Relaxed structures: MgZnO2

In MgZnO2, every Mg atom was replaced by Ca or Cd. Each began in the structure of MgZnO2, and the atoms and the lattice relaxed within its symmetry.

MgZnO2 (P3m1), relaxed in revPBE+D3 (SIESTA):
{"group": "P3m1", "cell": {"a": 3.306, "c": 5.197}, "sites": [["Mg", "1a", 0, 0, 0.4936], ["O", "1a", 0, 0, 0.8797], ["O", "1c", "2/3", "1/3", 0.3869], ["Zn", "1c", "2/3", "1/3", 0.0004]]}

CaZnO2 (P3m1), relaxed in PBEsol (VASP):
{"group": "P3m1", "cell": {"a": 3.51, "c": 5.429}, "sites": [["Ca", "1a", 0, 0, 0.4901], ["O", "1a", 0, 0, 0.9099], ["O", "1c", "2/3", "1/3", 0.3588], ["Zn", "1c", "2/3", "1/3", 0.0019]]}

CaZnO2 (P3m1), relaxed in revPBE+D3 (SIESTA):
{"group": "P3m1", "cell": {"a": 3.524, "c": 5.529}, "sites": [["Ca", "1a", 0, 0, 0.4919], ["O", "1a", 0, 0, 0.9046], ["O", "1c", "2/3", "1/3", 0.3602], ["Zn", "1c", "2/3", "1/3", 0.0039]]}

CdZnO2 (P3m1), relaxed in revPBE+D3 (SIESTA):
{"group": "P3m1", "cell": {"a": 3.423, "c": 5.682}, "sites": [["Cd", "1a", 0, 0, 0.5095], ["O", "1a", 0, 0, 0.9002], ["O", "1c", "2/3", "1/3", 0.3486], ["Zn", "1c", "2/3", "1/3", 0.0023]]}

CdZnO2 (P3m1), held on the lattice of MgZnO2, relaxed in PBEsol (VASP):
{"group": "P3m1", "cell": {"a": 3.267, "c": 5.13}, "sites": [["Cd", "1a", 0, 0, 0.5091], ["O", "1a", 0, 0, 0.9186], ["O", "1c", "2/3", "1/3", 0.3482], ["Zn", "1c", "2/3", "1/3", 0.9847]]}

CdZnO2 (P3m1), held on the lattice of MgZnO2, relaxed in r2SCAN (VASP):
{"group": "P3m1", "cell": {"a": 3.261, "c": 5.136}, "sites": [["Cd", "1a", 0, 0, 0.5091], ["O", "1a", 0, 0, 0.9179], ["O", "1c", "2/3", "1/3", 0.3477], ["Zn", "1c", "2/3", "1/3", 0.9859]]}

CdZnO2 (P3m1), held on the lattice of MgZnO2, relaxed in revPBE+D3 (SIESTA):
{"group": "P3m1", "cell": {"a": 3.306, "c": 5.197}, "sites": [["Cd", "1a", 0, 0, 0.5083], ["O", "1a", 0, 0, 0.915], ["O", "1c", "2/3", "1/3", 0.3504], ["Zn", "1c", "2/3", "1/3", 0.987]]}
